Relaxed structures: ScNbTe2

In ScNbTe2, every Sc atom was replaced by Ga or Bi. Each began in the structure of ScNbTe2, and the atoms and the lattice relaxed within its symmetry.

GaNbTe2 (P-3m1), held on the lattice of ScNbTe2, relaxed in PBE (GPAW):
{"group": "P-3m1", "cell": {"a": 3.714, "c": 7.66}, "sites": [["Ga", "1b", 0, 0, 0.5], ["Nb", "1a", 0, 0, 0], ["Te", "2d", "1/3", "2/3", 0.2332]]}
